Relaxed structures: Zn2SeTe

In Zn2SeTe, one Te atom in 8 was replaced by Br or Bi. All runs used one cell of 32 atoms, in which the atoms and the lattice relaxed.

Zn2SeTe (I-42d), relaxed in r2SCAN+D3(BJ)+SOC (our DFT code):
{"group": "I-42d", "cell": {"a": 5.859, "c": 11.695}, "sites": [["Se", "4b", 0, 0, 0.5], ["Te", "4a", 0, 0, 0], ["Zn", "8d", 0.226, 0.25, 0.625]]}

Br substituting for Te in Zn2SeTe (I-42d), 1 in 8, relaxed in r2SCAN (our DFT code):
{"group": "I-4", "cell": {"a": 8.363, "c": 23.541}, "sites": [["Br", "2b", 0, 0, 0.5], ["Se", "4e", 0, 0, 0.2494], ["Se", "4f", 0, 0.5, 0.0017], ["Se", "8g", 0.2488, 0.7512, 0.3756], ["Te", "2a", 0, 0, 0], ["Te", "2c", 0, 0.5, 0.25], ["Te", "2d", 0, 0.5, 0.75], ["Te", "8g", 0.248, 0.2486, 0.3755], ["Zn", "8g", 0.0117, 0.7609, 0.8128], ["Zn", "8g", 0.0118, 0.2593, 0.063], ["Zn", "8g", 0.0118, 0.2707, 0.5634], ["Zn", "8g", 0.0125, 0.7632, 0.3118]]}

Br substituting for Te in Zn2SeTe (I-42d), 1 in 8, relaxed in PBEsol (our DFT code):
{"group": "I-4", "cell": {"a": 8.306, "c": 23.356}, "sites": [["Br", "2b", 0, 0, 0.5], ["Se", "4e", 0, 0, 0.2491], ["Se", "4f", 0, 0.5, 0.0019], ["Se", "8g", 0.2484, 0.2486, 0.6244], ["Te", "2a", 0, 0, 0], ["Te", "2c", 0, 0.5, 0.25], ["Te", "2d", 0, 0.5, 0.75], ["Te", "8g", 0.2478, 0.2488, 0.3754], ["Zn", "8g", 0.0114, 0.2698, 0.563], ["Zn", "8g", 0.0118, 0.7605, 0.813], ["Zn", "8g", 0.012, 0.2593, 0.0631], ["Zn", "8g", 0.0126, 0.7634, 0.3117]]}

Br substituting for Te in Zn2SeTe (I-42d), 1 in 8, relaxed in SG4 (VASP):
{"group": "I-4", "cell": {"a": 8.306, "c": 23.344}, "sites": [["Br", "2b", 0, 0, 0.5], ["Se", "4e", 0, 0, 0.2489], ["Se", "4f", 0, 0.5, 0.002], ["Se", "8g", 0.2482, 0.2483, 0.6244], ["Te", "2a", 0, 0, 0], ["Te", "2c", 0, 0.5, 0.25], ["Te", "2d", 0, 0.5, 0.75], ["Te", "8g", 0.2479, 0.2486, 0.3753], ["Zn", "8g", 0.0113, 0.2697, 0.5629], ["Zn", "8g", 0.012, 0.2592, 0.0633], ["Zn", "8g", 0.0122, 0.7604, 0.8131], ["Zn", "8g", 0.0127, 0.7637, 0.3115]]}

Br substituting for Te in Zn2SeTe (I-42d), 1 in 8, relaxed in r2SCAN+D3(BJ)+SOC (our DFT code):
{"group": "I-4", "cell": {"a": 8.313, "c": 23.391}, "sites": [["Br", "2b", 0, 0, 0.5], ["Se", "4e", 0, 0, 0.2492], ["Se", "4f", 0, 0.5, 0.0018], ["Se", "8g", 0.2485, 0.2487, 0.6243], ["Te", "2a", 0, 0, 0], ["Te", "2c", 0, 0.5, 0.25], ["Te", "2d", 0, 0.5, 0.75], ["Te", "8g", 0.2479, 0.2483, 0.3755], ["Zn", "8g", 0.0118, 0.7608, 0.813], ["Zn", "8g", 0.0119, 0.27, 0.5629], ["Zn", "8g", 0.0119, 0.2594, 0.0631], ["Zn", "8g", 0.0126, 0.7634, 0.3118]]}

Bi substituting for Te in Zn2SeTe (I-42d), 1 in 8, relaxed in r2SCAN (our DFT code):
{"group": "I-4", "cell": {"a": 8.299, "c": 23.827}, "sites": [["Bi", "2b", 0, 0, 0.5], ["Se", "4e", 0, 0, 0.2521], ["Se", "4f", 0, 0.5, 0.5002], ["Se", "8g", 0.2472, 0.2475, 0.126], ["Te", "2a", 0, 0, 0], ["Te", "2c", 0, 0.5, 0.25], ["Te", "2d", 0, 0.5, 0.75], ["Te", "8g", 0.2478, 0.2479, 0.8744], ["Zn", "8g", 0.0116, 0.7647, 0.8109], ["Zn", "8g", 0.0118, 0.7599, 0.3132], ["Zn", "8g", 0.0119, 0.2616, 0.0623], ["Zn", "8g", 0.013, 0.2627, 0.5648]]}

Bi substituting for Te in Zn2SeTe (I-42d), 1 in 8, relaxed in PBEsol (our DFT code):
{"group": "I-4", "cell": {"a": 8.243, "c": 23.665}, "sites": [["Bi", "2b", 0, 0, 0.5], ["Se", "4e", 0, 0, 0.2524], ["Se", "4f", 0, 0.5, 0.5002], ["Se", "8g", 0.2471, 0.2473, 0.126], ["Te", "2a", 0, 0, 0], ["Te", "2c", 0, 0.5, 0.25], ["Te", "2d", 0, 0.5, 0.75], ["Te", "8g", 0.2476, 0.2479, 0.8744], ["Zn", "8g", 0.0115, 0.765, 0.8107], ["Zn", "8g", 0.0117, 0.7597, 0.3133], ["Zn", "8g", 0.012, 0.2617, 0.0622], ["Zn", "8g", 0.0132, 0.2632, 0.5649]]}

Bi substituting for Te in Zn2SeTe (I-42d), 1 in 8, relaxed in SG4 (VASP):
{"group": "I-4", "cell": {"a": 8.24, "c": 23.665}, "sites": [["Bi", "2b", 0, 0, 0.5], ["Se", "4e", 0, 0, 0.2526], ["Se", "4f", 0, 0.5, 0.5003], ["Se", "8g", 0.2469, 0.7529, 0.874], ["Te", "2a", 0, 0, 0], ["Te", "2c", 0, 0.5, 0.25], ["Te", "2d", 0, 0.5, 0.75], ["Te", "8g", 0.2476, 0.7524, 0.1254], ["Zn", "8g", 0.0112, 0.7653, 0.8107], ["Zn", "8g", 0.0119, 0.7596, 0.3135], ["Zn", "8g", 0.0125, 0.2619, 0.0621], ["Zn", "8g", 0.0133, 0.2635, 0.565]]}

Bi substituting for Te in Zn2SeTe (I-42d), 1 in 8, relaxed in r2SCAN+D3(BJ)+SOC (our DFT code):
{"group": "I-4", "cell": {"a": 8.269, "c": 23.595}, "sites": [["Bi", "2b", 0, 0, 0.5], ["Se", "4e", 0, 0, 0.2517], ["Se", "4f", 0, 0.5, 0.5], ["Se", "8g", 0.2477, 0.2477, 0.1259], ["Te", "2a", 0, 0, 0], ["Te", "2c", 0, 0.5, 0.25], ["Te", "2d", 0, 0.5, 0.75], ["Te", "8g", 0.2486, 0.2489, 0.8746], ["Zn", "8g", 0.0112, 0.7642, 0.8112], ["Zn", "8g", 0.0119, 0.7604, 0.3131], ["Zn", "8g", 0.0121, 0.2617, 0.0624], ["Zn", "8g", 0.0137, 0.2642, 0.5642]]}

Bi substituting for Te in Zn2SeTe (I-42d), 1 in 8, relaxed in HSE06 (our DFT code):
{"group": "I-4", "cell": {"a": 8.344, "c": 23.988}, "sites": [["Bi", "2b", 0, 0, 0.5], ["Se", "4e", 0, 0, 0.2521], ["Se", "4f", 0, 0.5, 0.5003], ["Se", "8g", 0.247, 0.2477, 0.126], ["Te", "2a", 0, 0, 0], ["Te", "2c", 0, 0.5, 0.25], ["Te", "2d", 0, 0.5, 0.75], ["Te", "8g", 0.2475, 0.7521, 0.1258], ["Zn", "8g", 0.0117, 0.7646, 0.8108], ["Zn", "8g", 0.0118, 0.7598, 0.3131], ["Zn", "8g", 0.0118, 0.2613, 0.0623], ["Zn", "8g", 0.0124, 0.2634, 0.5653]]}
